Relaxed structures: Al

Shear strain was applied to pure Al between [1-100] and [11-20]. The strain is the decrease of the right angle between them, in hundredths of a radian. Only the atoms relaxed in the strained cells.

Al (P63/mmc), +0.75% shear strain between [1-100] and [11-20], relaxed in PBE (VASP):
{"group": "P2_1/m", "cell": {"a": 2.842, "b": 9.401, "c": 2.851, "beta": 119.68}, "sites": [["Al", "2a", 0, 0, 0], ["Al", "2e", 0.3333, 0.75, 0.6662]]}

Al (P63/mmc), +1.5% shear strain between [1-100] and [11-20], relaxed in PBE (VASP):
{"group": "P2_1/m", "cell": {"a": 2.833, "b": 9.401, "c": 2.851, "beta": 119.35}, "sites": [["Al", "2a", 0, 0, 0], ["Al", "2e", 0.3333, 0.75, 0.6657]]}

Al (P63/mmc), +2.25% shear strain between [1-100] and [11-20], relaxed in PBE (VASP):
{"group": "P2_1/m", "cell": {"a": 2.823, "b": 9.401, "c": 2.851, "beta": 119.03}, "sites": [["Al", "2a", 0, 0, 0], ["Al", "2e", 0.3329, 0.75, 0.665]]}
